Monoclinic SrP2O6 from first principles

This crystal was derived from SrV2O6 (C2/m) by replacing V by P.

The geometry is from r2SCAN (our DFT code, 500 eV cutoff) under symmetry constraints. Single-point runs followed with the hybrid HSE06 (our DFT code). Values from PBEsol (our DFT code) follow a separate relaxation.

Computing times, on virtual CPUs of a shared AMD EPYC server
Method | k-points | One run
r2SCAN (our DFT code) | 7×7×4 | 42 s on 1 CPU
PBEsol (our DFT code) | 7×7×4 | 25 s on 1 CPU
r2SCAN+D3(BJ)-ATM (our DFT code) | 7×7×4 | 22 s on 1 CPU
TASK (VASP) | 7×7×4 | not given
DSH (VASP) | 4×4×2 | not given
HSE06 (our DFT code) | 4×4×2 | 22 s on 1 CPU
RPA@r2SCAN (VASP) | n/a | not given
HSE06+BSE (VASP) | 7×7×4 | not given
One run is the wall time to compute the 9-atom cell from scratch, at fixed geometry with those k-points, plus any analysis of its bands, orbitals and charges, which differs between methods. One run of DSH (VASP) leaves out the run for its permittivity. The time of a method with +BSE in its name includes its semilocal bands and screening, but not the run whose gap it borrows. The RPA's time for a cell covers about twenty starts of its program, on the primitive cell and several k-meshes, which count as one run.

A machine-learned potential finds that this structure, once disturbed, distorts and gains at least 200 meV per atom. The formation energy's elemental references include orthorhombic P.

Monoclinic, C2/m (No. 12), with a = 8.433 Å, b = 3.596 Å, c = 7.101 Å, β = 112.4°
O 4i (0.001, 0, 0.651), 4i (0.307, 0, 0.456), 4i (0.700, 0, 0.190)
P 4i (0.168, 0, 0.587)
Sr 2a (0, 0, 0)

Sr has 6 O at 2.48 Å; P has 6 O at 1.55 to 1.85 Å.

Band gap (eV): r2SCAN gives 4.95, HSE06 gives 6.16, PBEsol gives 4.17
Formation energy (eV/atom): r2SCAN gives −2.308, PBEsol gives −2.263
Volume per atom (Å³): r2SCAN gives 11.06, PBEsol gives 11.06
Harmonic-mean electron mass (m_e): r2SCAN gives 0.477, PBEsol gives 0.481
Harmonic-mean hole mass (m_e): r2SCAN gives 2.57, PBEsol gives 2.61
Long-wavelength refractive index: r2SCAN gives 1.77, PBEsol gives 1.84

In r2SCAN the gap is indirect; the valence edge is mainly O p. The hybrid DSH in the program VASP disagrees on the band gap, giving 8.09 eV. TASK in the program VASP disagrees on the harmonic-mean electron mass, giving 0.612 m_e. Excitons were added by the Bethe-Salpeter equation (HSE06+BSE, in VASP), on r2SCAN bands moved rigidly to the gap of HSE06. In tests, such excitons' binding energies lay 10 to 90% above those of published calculations. The ions are held still. In a polar crystal their screening weakens the real binding, at times severalfold if it is well under 1 eV. The equation's k-mesh and limited bands can put its refractive index 5% off, or 10% near the absorption edge. HSE06's gap is often 1 to 3 eV too narrow in a wide-gap crystal, and about 1 eV in a thin film, which puts the excitons too low by as much, and an index up to 15% too high. In HSE06+BSE, the lowest direct exciton's binding energy is 1.04 eV, the lowest bright exciton's energy is 5.88 eV and the mean refractive index at 589 nm is 1.82. The binding energy counts from the smallest direct gap, and that exciton is dark or weak.

At 0 K, r2SCAN finds it unstable, with imaginary vibration at the zone centre (down to 225i cm⁻¹). The RPA's numerical error is about 5 meV per atom in a crystal with a clear gap and 15 in one without, or at times three times that, so it doesn't resolve smaller differences. In RPA@r2SCAN (VASP), at the r2SCAN geometry, this crystal's formation energy from the elements is −2.300 eV/atom.